Relaxed structures: SrMg2Au2Al2

In SrMg2Au2Al2, every Mg atom was replaced by Li, Zn or Cd. Each began in the structure of SrMg2Au2Al2, and the atoms and the lattice relaxed within its symmetry.

SrMg2Au2Al2 (R-3m), relaxed in optB88-vdW (VASP):
{"group": "R-3m", "cell": {"a": 4.477, "c": 27.27}, "sites": [["Al", "6c", 0, 0, 0.2475], ["Au", "6c", 0, 0, 0.4171], ["Mg", "6c", 0, 0, 0.1344], ["Sr", "3a", 0, 0, 0]]}

SrMg2Au2Al2 (R-3m), relaxed in TPSS (VASP):
{"group": "R-3m", "cell": {"a": 4.478, "c": 27.198}, "sites": [["Al", "6c", 0, 0, 0.2482], ["Au", "6c", 0, 0, 0.42], ["Mg", "6c", 0, 0, 0.1348], ["Sr", "3a", 0, 0, 0]]}

SrMg2Au2Al2 (R-3m), relaxed in HISS (our DFT code):
{"group": "R-3m", "cell": {"a": 4.475, "c": 27.271}, "sites": [["Al", "6c", 0, 0, 0.247], ["Au", "6c", 0, 0, 0.4203], ["Mg", "6c", 0, 0, 0.1339], ["Sr", "3a", 0, 0, 0]]}

SrLi2Au2Al2 (R-3m), relaxed in PBEsol (our DFT code):
{"group": "R-3m", "cell": {"a": 4.404, "c": 25.386}, "sites": [["Al", "6c", 0, 0, 0.2447], ["Au", "6c", 0, 0, 0.4246], ["Li", "6c", 0, 0, 0.1352], ["Sr", "3a", 0, 0, 0]]}

SrLi2Au2Al2 (R-3m), relaxed in HSE06 (our DFT code):
{"group": "R-3m", "cell": {"a": 4.407, "c": 26.53}, "sites": [["Al", "6c", 0, 0, 0.2446], ["Au", "6c", 0, 0, 0.4231], ["Li", "6c", 0, 0, 0.1355], ["Sr", "3a", 0, 0, 0]]}

SrLi2Au2Al2 (R-3m), relaxed in rev-vdW-DF2 (CP2K):
{"group": "R-3m", "cell": {"a": 4.438, "c": 25.783}, "sites": [["Al", "6c", 0, 0, 0.2447], ["Au", "6c", 0, 0, 0.4228], ["Li", "6c", 0, 0, 0.135], ["Sr", "3a", 0, 0, 0]]}

SrZn2Au2Al2 (R-3m), unstable to distortion according to a learned potential, relaxed in PBEsol (our DFT code):
{"group": "R-3m", "cell": {"a": 4.338, "c": 25.938}, "sites": [["Al", "6c", 0, 0, 0.2395], ["Au", "6c", 0, 0, 0.4172], ["Sr", "3a", 0, 0, 0], ["Zn", "6c", 0, 0, 0.1383]]}

SrZn2Au2Al2 (R-3m), unstable to distortion according to a learned potential, relaxed in HSE06 (our DFT code):
{"group": "R-3m", "cell": {"a": 4.396, "c": 26.177}, "sites": [["Al", "6c", 0, 0, 0.2405], ["Au", "6c", 0, 0, 0.4198], ["Sr", "3a", 0, 0, 0], ["Zn", "6c", 0, 0, 0.1377]]}

SrZn2Au2Al2 (R-3m), unstable to distortion according to a learned potential, relaxed in rev-vdW-DF2 (CP2K):
{"group": "R-3m", "cell": {"a": 4.371, "c": 26.412}, "sites": [["Al", "6c", 0, 0, 0.2395], ["Au", "6c", 0, 0, 0.4152], ["Sr", "3a", 0, 0, 0], ["Zn", "6c", 0, 0, 0.1392]]}

SrCd2Au2Al2 (R-3m), relaxed in PBEsol (our DFT code):
{"group": "R-3m", "cell": {"a": 4.417, "c": 27.12}, "sites": [["Al", "6c", 0, 0, 0.2462], ["Au", "6c", 0, 0, 0.413], ["Cd", "6c", 0, 0, 0.139], ["Sr", "3a", 0, 0, 0]]}

SrCd2Au2Al2 (R-3m), relaxed in optB88-vdW (VASP):
{"group": "R-3m", "cell": {"a": 4.471, "c": 27.624}, "sites": [["Al", "6c", 0, 0, 0.2467], ["Au", "6c", 0, 0, 0.4102], ["Cd", "6c", 0, 0, 0.1398], ["Sr", "3a", 0, 0, 0]]}

SrCd2Au2Al2 (R-3m), relaxed in TPSS (VASP):
{"group": "R-3m", "cell": {"a": 4.463, "c": 27.307}, "sites": [["Al", "6c", 0, 0, 0.2466], ["Au", "6c", 0, 0, 0.4139], ["Cd", "6c", 0, 0, 0.1391], ["Sr", "3a", 0, 0, 0]]}

SrCd2Au2Al2 (R-3m), relaxed in HISS (our DFT code):
{"group": "R-3m", "cell": {"a": 4.456, "c": 27.547}, "sites": [["Al", "6c", 0, 0, 0.2466], ["Au", "6c", 0, 0, 0.4154], ["Cd", "6c", 0, 0, 0.1386], ["Sr", "3a", 0, 0, 0]]}

SrCd2Au2Al2 (R-3m), relaxed in HSE06 (our DFT code):
{"group": "R-3m", "cell": {"a": 4.463, "c": 27.59}, "sites": [["Al", "6c", 0, 0, 0.2469], ["Au", "6c", 0, 0, 0.4147], ["Cd", "6c", 0, 0, 0.1387], ["Sr", "3a", 0, 0, 0]]}

SrCd2Au2Al2 (R-3m), relaxed in rev-vdW-DF2 (CP2K):
{"group": "R-3m", "cell": {"a": 4.458, "c": 27.596}, "sites": [["Al", "6c", 0, 0, 0.2471], ["Au", "6c", 0, 0, 0.4115], ["Cd", "6c", 0, 0, 0.1396], ["Sr", "3a", 0, 0, 0]]}

SrLi2Au2Al2 (R-3m), held on the lattice of SrMg2Au2Al2, relaxed in r2SCAN (our DFT code):
{"group": "R-3m", "cell": {"a": 4.455, "c": 27.455}, "sites": [["Al", "6c", 0, 0, 0.2456], ["Au", "6c", 0, 0, 0.4188], ["Li", "6c", 0, 0, 0.1331], ["Sr", "3a", 0, 0, 0]]}

SrLi2Au2Al2 (R-3m), held on the lattice of SrMg2Au2Al2, relaxed in PBEsol (our DFT code):
{"group": "R-3m", "cell": {"a": 4.44, "c": 27.079}, "sites": [["Al", "6c", 0, 0, 0.2461], ["Au", "6c", 0, 0, 0.4193], ["Li", "6c", 0, 0, 0.1338], ["Sr", "3a", 0, 0, 0]]}

SrLi2Au2Al2 (R-3m), held on the lattice of SrMg2Au2Al2, relaxed in HSE06 (our DFT code):
{"group": "R-3m", "cell": {"a": 4.477, "c": 27.291}, "sites": [["Al", "6c", 0, 0, 0.2452], ["Au", "6c", 0, 0, 0.4206], ["Li", "6c", 0, 0, 0.1337], ["Sr", "3a", 0, 0, 0]]}

SrLi2Au2Al2 (R-3m), held on the lattice of SrMg2Au2Al2, relaxed in rev-vdW-DF2 (CP2K):
{"group": "R-3m", "cell": {"a": 4.475, "c": 27.412}, "sites": [["Al", "6c", 0, 0, 0.246], ["Au", "6c", 0, 0, 0.4182], ["Li", "6c", 0, 0, 0.1338], ["Sr", "3a", 0, 0, 0]]}
